Relaxed structures: Na2Br3

In Na2Br3, every Na atom was replaced by Li, K, Cu or Au. Each began in the structure of Na2Br3, and the atoms and the lattice relaxed within its symmetry.

Li2Br3 (R-3c), unstable to distortion according to a learned potential, relaxed in PBEsol (Quantum ESPRESSO):
{"group": "R-3c", "cell": {"a": 6.826, "c": 16.514}, "sites": [["Br", "18e", 0, 0.3246, 0.25], ["Li", "12c", 0, 0, 0.1536]]}

K2Br3 (R-3c), unstable to distortion according to a learned potential, relaxed in PBEsol (Quantum ESPRESSO) (doubtful):
{"group": "R-3c", "cell": {"a": 8.697, "c": 15.855}, "sites": [["Br", "18e", 0, 0.2789, 0.25], ["K", "12c", 0, 0, 0.1193]]}
